Relaxed structures: ZnBi

The amount of Pb in ZnBi was varied, by putting it in place of one Bi atom in cells of 32 and 16 atoms. In each cell the atoms and the lattice relaxed.

Pb substituting for Bi in ZnBi (Pbca), 6.25% Pb, relaxed in LDA:
32
Lattice="-6.2951 7.8596 0.0188 -6.309 -7.8705 -0.0082 6.2951 0.0197 8.1523" pbc="T T T"
Bi -4.063 -3.216 0.932
Bi -5.37 0.707 0.91
Bi -4.08 4.659 0.925
Pb -5.369 -7.061 1
Zn -6.573 -4.694 1.021
Zn -2.865 -0.804 1.011
Zn -9.286 -0.748 0.969
Zn -6.535 3.139 1.01
Zn 0.275 -0.809 3.041
Zn -3.419 -4.738 3.069
Bi -7.229 -3.17 3.144
Bi -0.933 -3.226 3.135
Zn -6.052 -0.741 3.091
Bi -8.553 0.695 3.149
Bi -2.209 0.754 3.121
Zn -3.397 3.183 3.089
Bi -4.04 -0.706 4.985
Bi 2.236 -0.714 5.04
Bi -5.386 3.213 5.032
Bi 0.89 3.213 5.007
Zn -2.946 -3.167 5.056
Zn -6.552 0.778 5.107
Zn -0.236 0.751 5.057
Zn -2.881 4.723 5.109
Zn 0.197 4.706 7.144
Bi -2.249 -4.642 7.215
Zn 0.233 -3.136 7.151
Bi -0.94 -0.715 7.226
Zn -3.476 0.782 7.167
Zn 2.972 0.762 7.173
Bi -2.254 3.19 7.238
Bi -0.85 7.171 7.282

Pb substituting for Bi in ZnBi (Pbca), 12.5% Pb, relaxed in LDA:
16
Lattice="6.15 -0.0016 0.3636 0.0104 7.943 0.0103 0.4785 0.0213 8.0536" pbc="T T T"
Pb 0.866 1.157 0.627
Bi 2.089 4.628 1.191
Zn 2.865 7.231 1.263
Zn 5.542 3.461 1.473
Zn 0.897 7.488 2.923
Zn 3.465 3.221 3.135
Bi 4.354 0.655 3.159
Bi 5.543 5.04 3.734
Bi 1.098 2.896 4.694
Zn 3.178 4.714 5.288
Bi 2.327 7.285 5.272
Zn 5.754 0.469 5.519
Zn 1.074 4.535 6.918
Zn 3.716 0.722 7.177
Bi 4.541 3.296 7.217
Bi 5.801 6.904 7.83
